Magnetic moments of ErNdFeAs2 (C2/m)

The starting structure is that of Er2CoGe2 (C2/m), with the Er on one of its sites replaced by Nd, Co replaced by Fe, and Ge replaced by As.

VASP relaxed the atoms and the lattice in PBE, with PBE PAW potentials (Fe_pv, As, Nd_3, Er_3), a 520 eV cutoff, Gaussian smearing of 0.1 eV and 7×7×2 k-points along the computed cell's own vectors. The spins are collinear and spin–orbit coupling is left out, so no moment has an orbital part. An atom's moment is the part within a sphere round it, so the atoms' moments needn't add up to the cell's. In a test, such moments on V to Ni lay typically 0.2 to 0.4 μB from measured ordered moments. In a test, a search of spin orders like the one below ended with antiparallel spins for three in four known antiferromagnets, and with parallel ones for seven in eight ferromagnets.

Computing times, on virtual CPUs of a shared server
Method | k-points | Work | Runs | Total CPU time
PBE (VASP) | 7×7×2 | 1 cell of 20 atoms, relaxed | 13 | 17 h
A total includes any relaxation, mostly from another method's geometry, and further runs for band edges, spin states, other properties or references, whose cells and meshes can differ.

The 4f electrons of Nd are frozen in the core, as in Nd³⁺, so no computed moment includes theirs. By Hund's rules the free ion has 3.27 μB, from spin and orbit together, and a crystal's field can lower that. The 4f electrons of Er are frozen in the core, as in Er³⁺, so no computed moment includes theirs. By Hund's rules the free ion has 9 μB, from spin and orbit together, and a crystal's field can lower that. The PBE formation energy is against the pure elements, each relaxed by the same method, and has no fitted corrections. In a test on known compounds, such values lay typically 0.05 eV per atom from measured enthalpies, and over 0.18 in one case of ten. It doesn't show whether the crystal is stable against other compounds.

Property | Method and value
Net spin moment of the 20-atom cell, without the 4f electrons of Nd and Er | PBE gives 0.00 μB
Formation energy | PBE gives −0.877 eV/atom
Volume | PBE gives 20.85 Å³ per atom

In PBE the state given has antiparallel spins that cancel, and no gap or one of under 0.1 eV. Its spins started with sizes of 3 μB on Fe. The cell was doubled to hold this order. The crystal was first relaxed from a start with parallel spins, and two other patterns of signs were then tried at that geometry. The lower lay 1 meV per atom of Fe below the first state, so it was relaxed in its turn and is the one given. The first had parallel spins, with a net moment of 6.53 μB for this cell. So small a difference leaves the true order open. The relaxation kept the symmetry of the atoms and their starting spins. Any distortions of under 0.02 Å were then averaged out.

The crystal is monoclinic (C2/m). Its 20-atom cell in JSON:
{"lattice_angstrom": [[0.0, -4.1339, 0.0], [5.4708, 2.067, -0.1752], [0.5056, 0.0, 18.4199]], "species": ["Fe", "Fe", "Fe", "Fe", "As", "As", "As", "As", "As", "As", "As", "As", "Nd", "Nd", "Nd", "Nd", "Er", "Er", "Er", "Er"], "fractional": [[0.5251, 0.0502, 0.1807], [0.9749, 0.9498, 0.3193], [0.0251, 0.0502, 0.6807], [0.4749, 0.9498, 0.8193], [0.1007, 0.2014, 0.4374], [0.3993, 0.7986, 0.0626], [0.3867, 0.7735, 0.2891], [0.1133, 0.2265, 0.2109], [0.6007, 0.2014, 0.9374], [0.8993, 0.7986, 0.5626], [0.8867, 0.7735, 0.7891], [0.6133, 0.2265, 0.7109], [0.6762, 0.3525, 0.333], [0.8238, 0.6475, 0.167], [0.1762, 0.3525, 0.833], [0.3238, 0.6475, 0.667], [0.3788, 0.7576, 0.4457], [0.1212, 0.2424, 0.0543], [0.8788, 0.7576, 0.9457], [0.6212, 0.2424, 0.5543]]}

Spin moments in μB, without the 4f electrons of Nd and Er, in the same order of atoms:
PBE: 1.80 1.80 −1.80 −1.80 0.00 0.00 0.02 0.02 0.00 0.00 −0.02 −0.02 −0.08 −0.08 0.08 0.08 −0.08 −0.08 0.08 0.08